Cubic NaAu3TiS4 from first principles

NaAu3TiS4 was derived from NaAg3ZrTe4 (P-43m) by replacing Te by S, then replacing Zr by Ti, then replacing Ag by Au.

r2SCAN: meta-GGA DFT (our DFT code), gave the structure
G0W0@HSE06: many-body GW (VASP), at the r2SCAN geometry
PBEsol: plane-wave DFT (our DFT code), relaxed for itself

Computing times, on virtual CPUs of a shared Intel Xeon server
Method | k-points | One run
r2SCAN (our DFT code) | 5×5×5 | 53 s on 1 CPU
PBEsol (our DFT code) | 5×5×5 | 35 s on 1 CPU
LAK (VASP) | 5×5×5 | not given
TASK (VASP) | 5×5×5 | not given
M08-SO (VASP) | 3×3×3 | not given
HSE06 (our DFT code) | 3×3×3 | 1.7 min on 1 CPU
G0W0@HSE06 (VASP) | 2×2×2 | not given
evGW0@PBEsol (VASP) | 2×2×2 | not given
PBEsol+DMFT (w2dynamics) | 6×6×6 | not given
One run is the wall time to compute the 9-atom cell from scratch, at fixed geometry with those k-points, plus any analysis of its bands, orbitals and charges, which differs between methods. DMFT's k-points and times are for primitive cells, which can have fewer atoms, and one run covers its bands and all the iterations of its loop.

A machine-learned potential finds that this structure, once disturbed, distorts and gains at least 38 meV per atom. The G0W0@HSE06 gap is rough, as its basis and k-mesh aren't fully converged. The formation energy's elemental references include the S8 molecule.

data_NaAu3TiS4
_symmetry_space_group_name_H-M 'P-43m'
_symmetry_Int_Tables_number 215
_cell_length_a 5.947
_cell_length_b 5.947
_cell_length_c 5.947
_cell_angle_alpha 90
_cell_angle_beta 90
_cell_angle_gamma 90
loop_
_atom_site_label
_atom_site_fract_x
_atom_site_fract_y
_atom_site_fract_z
Na1 0 0 0
Ti1 0.5 0.5 0.5
Au1 0 0.5 0.5
S1 0.274 0.274 0.274

Property | Method and value
Band gap (eV) | r2SCAN gives 0.51, G0W0@HSE06 gives 1.23, PBEsol gives 0.24
Formation energy (eV/atom) | r2SCAN gives −0.689, PBEsol gives −0.614
Volume per atom (Å³) | r2SCAN gives 23.37, PBEsol gives 22.65
Bulk modulus (GPa) | PBEsol gives 52

In r2SCAN the gap is indirect; the valence edge is mainly S p and Au d; the conduction edge is mainly Au s and S s. The self-consistent evGW0@PBEsol in the program VASP gives a band gap of 0.83 eV. M08-SO typically makes a semiconductor's gap 1.7 eV too wide. The hybrid M08-SO in the program VASP disagrees on the band gap, giving 3.23 eV. Dynamical mean-field theory (PBEsol+DMFT in w2dynamics; U = 3.7 eV and J = 0.57 eV on Ti d; a static U of 3 eV on S p) describes the paramagnet at 600 K. Such results depend on U and J, and a gap is typically 0.6 eV off. The paramagnet is an insulator, whose states are 6% Ti d just below the gap and 58% just above. It has a gap of about 0.7 eV and no large unscreened d moment.

At 0 K, r2SCAN finds a vibration that is very soft or unstable, though PBEsol finds no imaginary vibration at the zone centre.